Relaxed structures: BaCF

In BaCF, every C atom was replaced by Si or Ge. Each began in the structure of BaCF, and the atoms and the lattice relaxed within its symmetry.

BaCF (C2/m), relaxed in vdW-DF3-opt2 (Quantum ESPRESSO):
{"group": "C2/m", "cell": {"a": 7.695, "b": 4.368, "c": 7.643, "beta": 94.95}, "sites": [["Ba", "4i", 0.1477, 0, 0.265], ["C", "4i", 0.042, 0.5, 0.9326], ["F", "4i", 0.1764, 0, 0.6148]]}

BaSiF (R-3m), relaxed in PBEsol (VASP):
{"group": "R-3m", "cell": {"a": 4.138, "c": 26.991}, "sites": [["Ba", "6c", 0, 0, 0.098], ["F", "6c", 0, 0, 0.1975], ["Si", "6c", 0, 0, 0.3479]]}

BaSiF (R-3m), relaxed in vdW-DF3-opt2 (Quantum ESPRESSO):
{"group": "R-3m", "cell": {"a": 4.179, "c": 27.355}, "sites": [["Ba", "6c", 0, 0, 0.0982], ["F", "6c", 0, 0, 0.1972], ["Si", "6c", 0, 0, 0.3486]]}

BaGeF (R-3m), relaxed in vdW-DF3-opt2 (Quantum ESPRESSO):
{"group": "R-3m", "cell": {"a": 4.286, "c": 27.035}, "sites": [["Ba", "6c", 0, 0, 0.0989], ["F", "6c", 0, 0, 0.1981], ["Ge", "6c", 0, 0, 0.3514]]}
